Relaxed structures: Hf2TiNi4Si4

In Hf2TiNi4Si4, one Ni atom in 12 was replaced by Co or Ag. All runs used one cell of 33 atoms, in which the atoms and the lattice relaxed.

Hf2TiNi4Si4 (Immm), relaxed in HSE06:
{"group": "Immm", "cell": {"a": 3.818, "b": 6.26, "c": 12.466}, "sites": [["Hf", "4i", 0, 0, 0.3733], ["Ni", "8l", 0, 0.2001, 0.1774], ["Si", "4g", 0, 0.2986, 0], ["Si", "4j", 0, 0.5, 0.2904], ["Ti", "2b", 0, 0.5, 0.5]]}

Hf2TiNi4Si4 (Immm), relaxed in HSEsol:
{"group": "Immm", "cell": {"a": 3.791, "b": 6.208, "c": 12.374}, "sites": [["Hf", "4i", 0, 0, 0.3734], ["Ni", "8l", 0, 0.2001, 0.1776], ["Si", "4g", 0, 0.2978, 0], ["Si", "4j", 0, 0.5, 0.2906], ["Ti", "2b", 0, 0.5, 0.5]]}

Co substituting for Ni in Hf2TiNi4Si4 (Immm), 1 in 12, relaxed in r2SCAN:
33
Lattice="-1.9041 3.1371 -6.2333 -1.9048 3.1367 6.2333 7.6168 6.2732 -0.0006" pbc="T T T"
Ni -1.912 4.388 -4.024
Ni 5.723 8.162 -4.028
Si 0.015 3.155 -3.619
Si 3.807 9.41 -3.616
Si 1.902 6.272 -2.625
Ni 0.001 5.02 -2.199
Ni 3.807 5.025 -2.204
Ni 0.004 7.531 -2.208
Ni 3.808 7.533 -2.218
Hf -1.902 3.138 -1.577
Hf 1.906 3.138 -1.579
Hf 1.9 9.407 -1.577
Si 0 1.869 -0.003
Si 0.007 4.388 0.005
Si 3.804 4.397 0
Ti -1.896 6.266 0
Ti 1.903 6.276 0.014
Ti 5.706 6.271 -0.006
Si 0.002 8.133 0.012
Si 3.808 8.151 -0.004
Si 3.804 10.671 -0.001
Hf -1.903 3.136 1.573
Hf 1.922 3.107 1.577
Hf 1.884 9.392 1.575
Ni -0.003 5.011 2.207
Ni 3.8 5.036 2.203
Co 0 7.54 2.227
Ni 3.814 7.533 2.208
Si 1.889 6.289 2.619
Si 0.004 3.14 3.61
Si 3.805 9.413 3.604
Ni -1.909 4.395 4.019
Ni 5.711 8.16 4.024

Co substituting for Ni in Hf2TiNi4Si4 (Immm), 1 in 12, relaxed in PBEsol:
33
Lattice="-1.8981 3.1212 -6.2158 -1.8988 3.1214 6.2161 7.5931 6.2421 -0.0003" pbc="T T T"
Ni -1.905 4.366 -4.014
Ni 5.705 8.122 -4.018
Si 0.015 3.139 -3.606
Si 3.795 9.363 -3.603
Si 1.897 6.241 -2.62
Ni 0.001 4.996 -2.191
Ni 3.796 5.001 -2.196
Ni 0.004 7.493 -2.201
Ni 3.796 7.495 -2.209
Hf -1.896 3.121 -1.564
Hf 1.901 3.123 -1.565
Hf 1.894 9.36 -1.564
Si 0 1.85 -0.003
Si 0.008 4.374 0.005
Si 3.793 4.384 0
Ti -1.889 6.234 0.001
Ti 1.897 6.245 0.013
Ti 5.688 6.239 -0.006
Si 0.002 8.084 0.013
Si 3.795 8.102 -0.003
Si 3.792 10.626 0
Hf -1.897 3.12 1.56
Hf 1.915 3.093 1.565
Hf 1.88 9.346 1.564
Ni -0.002 4.987 2.199
Ni 3.787 5.011 2.197
Co 0 7.502 2.22
Ni 3.802 7.495 2.201
Si 1.883 6.259 2.614
Si 0.003 3.125 3.598
Si 3.794 9.368 3.592
Ni -1.902 4.373 4.009
Ni 5.693 8.12 4.014

Co substituting for Ni in Hf2TiNi4Si4 (Immm), 1 in 12, relaxed in HSE06:
33
Lattice="-1.9037 3.1364 -6.2305 -1.9045 3.1337 6.2294 7.614 6.2686 -0.0019" pbc="T T T"
Ni -1.912 4.388 -4.02
Ni 5.722 8.155 -4.024
Si 0.017 3.157 -3.63
Si 3.805 9.406 -3.628
Si 1.901 6.269 -2.609
Ni 0.004 5.012 -2.205
Ni 3.801 5.019 -2.21
Ni 0.006 7.527 -2.209
Ni 3.81 7.533 -2.226
Hf -1.901 3.138 -1.588
Hf 1.904 3.137 -1.589
Hf 1.899 9.399 -1.589
Si -0.001 1.865 -0.004
Si 0.007 4.389 0.005
Si 3.803 4.397 -0.002
Ti -1.9 6.261 -0.003
Ti 1.906 6.272 0.018
Ti 5.703 6.266 -0.008
Si 0.002 8.119 0.012
Si 3.807 8.145 -0.007
Si 3.8 10.666 -0.003
Hf -1.901 3.135 1.582
Hf 1.927 3.099 1.587
Hf 1.877 9.381 1.582
Ni -0.006 5.008 2.21
Ni 3.799 5.034 2.203
Co 0 7.538 2.235
Ni 3.812 7.531 2.208
Si 1.886 6.283 2.605
Si 0.005 3.14 3.622
Si 3.802 9.405 3.61
Ni -1.913 4.396 4.011
Ni 5.708 8.153 4.018

Ag substituting for Ni in Hf2TiNi4Si4 (Immm), 1 in 12, relaxed in r2SCAN:
33
Lattice="-1.9185 3.1769 -6.2989 -1.9201 3.1227 6.2723 7.6808 6.3018 -0.0281" pbc="T T T"
Ni -1.903 4.413 -4.094
Ni 5.729 8.187 -4.091
Si 3.852 9.478 -3.685
Si -0.075 3.062 -3.601
Si 1.93 6.401 -2.627
Ni 3.841 5.055 -2.253
Ni -0.02 7.546 -2.261
Ni -0.001 5.052 -2.23
Ni 3.867 7.576 -2.242
Hf 1.892 3.153 -1.582
Hf 1.957 9.484 -1.64
Hf 5.753 9.468 -1.612
Si 0.005 8.268 -0.162
Si -0.003 1.9 0.007
Si -0.021 4.435 -0.012
Si 3.851 4.434 -0.045
Ti -1.952 6.308 -0.017
Ti 1.939 6.308 -0.04
Ti 5.776 6.315 -0.03
Si 3.846 8.195 -0.033
Si 3.853 10.721 -0.041
Hf 1.959 9.513 1.532
Hf 1.887 3.232 1.562
Hf 5.757 9.441 1.564
Ag -0.006 7.519 2.097
Ni -0.014 4.973 2.24
Ni 3.885 5.024 2.171
Ni 3.831 7.539 2.168
Si 1.99 6.198 2.65
Si -0.005 3.097 3.641
Si 3.839 9.413 3.605
Ni 5.762 8.167 4.038
Ni -1.925 4.351 4.093

Ag substituting for Ni in Hf2TiNi4Si4 (Immm), 1 in 12, relaxed in PBEsol:
33
Lattice="-1.912 3.1612 -6.2794 -1.9138 3.1067 6.2526 7.655 6.2699 -0.0284" pbc="T T T"
Ni -1.895 4.389 -4.084
Ni 5.71 8.146 -4.08
Si 3.839 9.431 -3.673
Si -0.072 3.047 -3.588
Si 1.924 6.367 -2.621
Ni -0.022 7.504 -2.253
Ni 0.002 5.025 -2.225
Ni 3.826 5.028 -2.249
Ni 3.855 7.536 -2.236
Hf 1.886 3.138 -1.569
Hf -1.92 3.151 -1.572
Hf 1.949 9.435 -1.629
Si 0.006 8.22 -0.159
Si -0.004 1.885 0.008
Si -0.022 4.423 -0.011
Si 3.838 4.421 -0.046
Ti -1.942 6.283 -0.015
Ti 1.929 6.279 -0.038
Ti 5.758 6.285 -0.031
Si 3.833 8.146 -0.035
Si 3.841 10.676 -0.042
Hf 1.882 3.215 1.549
Hf 1.951 9.463 1.518
Hf 5.737 9.394 1.551
Ag -0.006 7.48 2.093
Ni -0.014 4.947 2.235
Ni 3.872 4.998 2.163
Ni 3.817 7.498 2.158
Si 1.981 6.166 2.643
Si -0.005 3.079 3.629
Si 3.826 9.365 3.59
Ni 5.742 8.125 4.025
Ni -1.918 4.327 4.082

Ag substituting for Ni in Hf2TiNi4Si4 (Immm), 1 in 12, relaxed in HSE06:
33
Lattice="-1.9199 3.1718 -6.304 -1.9204 3.117 6.2767 7.6848 6.2913 -0.0278" pbc="T T T"
Ni -1.907 4.409 -4.097
Ni 5.731 8.172 -4.093
Si 3.855 9.461 -3.693
Si -0.079 3.056 -3.608
Si 1.932 6.399 -2.627
Ni 3.841 5.042 -2.256
Ni -0.02 7.535 -2.261
Ni 0.001 5.043 -2.227
Ni 3.872 7.561 -2.24
Hf 1.891 3.142 -1.588
Hf -1.929 3.165 -1.591
Hf 1.96 9.469 -1.649
Si 0.008 8.246 -0.166
Si -0.006 1.892 0.008
Si -0.02 4.432 -0.012
Si 3.853 4.43 -0.048
Ti -1.955 6.299 -0.013
Ti 1.942 6.301 -0.046
Ti 5.779 6.306 -0.029
Si 3.849 8.178 -0.033
Si 3.854 10.708 -0.041
Hf 1.958 9.495 1.539
Hf 1.889 3.225 1.569
Hf 5.76 9.427 1.575
Ag -0.004 7.502 2.097
Ni -0.015 4.963 2.238
Ni 3.889 5.017 2.163
Ni 3.834 7.528 2.167
Si 1.996 6.184 2.648
Si 3.84 9.396 3.615
Si -0.003 3.095 3.651
Ni 5.767 8.15 4.041
Ni -1.929 4.344 4.097

Ag substituting for Ni in Hf2TiNi4Si4 (Immm), 1 in 12, relaxed in HSEsol:
33
Lattice="-1.9061 3.1449 -6.2577 -1.9067 3.0907 6.2306 7.6297 6.2382 -0.0276" pbc="T T T"
Ni -1.894 4.37 -4.065
Ni 5.69 8.102 -4.06
Si 3.827 9.381 -3.667
Si -0.078 3.031 -3.583
Si 1.918 6.343 -2.606
Ni 0.001 5 -2.214
Ni 3.814 5 -2.243
Ni -0.02 7.47 -2.247
Ni 3.844 7.497 -2.226
Hf -1.915 3.138 -1.578
Hf 1.878 3.116 -1.576
Hf 1.946 9.39 -1.635
Si 0.008 8.171 -0.165
Si -0.006 1.872 0.008
Si -0.02 4.4 -0.012
Si 3.825 4.398 -0.048
Ti -1.939 6.249 -0.012
Ti 1.926 6.248 -0.043
Ti 5.738 6.253 -0.028
Si 3.821 8.104 -0.033
Si 3.827 10.623 -0.04
Hf 1.944 9.414 1.527
Hf 1.876 3.196 1.556
Hf 5.719 9.348 1.561
Ag -0.004 7.439 2.085
Ni -0.015 4.921 2.224
Ni 3.86 4.974 2.15
Ni 3.807 7.463 2.153
Si 1.982 6.132 2.628
Si -0.003 3.068 3.625
Si 3.813 9.316 3.589
Ni 5.725 8.082 4.009
Ni -1.914 4.307 4.065
